Computed properties of KRbCu2O3 (R-3m)

KRbCu2O3 was derived from Rb2Sn2O3 (R-3m) by replacing 50% of the Rb by K in an ordered pattern, then replacing Sn by Cu.

Structure relaxed by PBE in the program VASP. Relaxed separately: the machine-learned potential MACE-MPA-0, r2SCAN (our DFT code) and LDA (our DFT code).

Computing times, on virtual CPUs of a shared Intel Xeon (Granite Rapids) server
Method | k-points | One run
PBE (VASP) | 7×7×7 | not given
LDA (our DFT code) | 7×7×7 | 17 s on 1 CPU
r2SCAN (our DFT code) | 7×7×7 | 36 s on 1 CPU
HSEsol (our DFT code) | 4×4×4 | 3.3 min on 1 CPU
MACE-MPA-0 | n/a | under 1 s on 1 CPU
One run is the wall time to compute the 7-atom cell from scratch, at fixed geometry with those k-points, plus any analysis of its bands, orbitals and charges, which differs between methods.

A machine-learned potential finds that this structure, once disturbed, distorts and gains at least 100 meV per atom. The density of states is a broadened average over interpolated bands, and can be 20% or more from the value at the Fermi level itself.

data_KRbCu2O3
_symmetry_space_group_name_H-M 'R-3m'
_symmetry_Int_Tables_number 166
_cell_length_a 6.219
_cell_length_b 6.219
_cell_length_c 15.939
_cell_angle_alpha 90
_cell_angle_beta 90
_cell_angle_gamma 120
loop_
_atom_site_label
_atom_site_fract_x
_atom_site_fract_y
_atom_site_fract_z
O1 0 0.5 0.5
K1 0 0 0.5
Rb1 0 0 0
Cu1 0 0 0.1876

Property | PBE | MACE-MPA-0 | r2SCAN | LDA
Formation energy (eV/atom) | −0.780 | −0.904 | −0.842 | −0.904
Volume per atom (Å³) | 25.42 | 25.55 | 23.87 | 22.23
Density of states at E_F (states/eV per atom) | 0.52 | n/a | 0.49 | 0.50
Highest phonon at Γ (cm⁻¹) | n/a | 712 | n/a | n/a

It has no band gap in PBE, and the states at the Fermi level are mainly Cu d and O p.

At 0 K, PBE in our DFT code finds it unstable, with imaginary vibration at the zone centre (down to 137i cm⁻¹).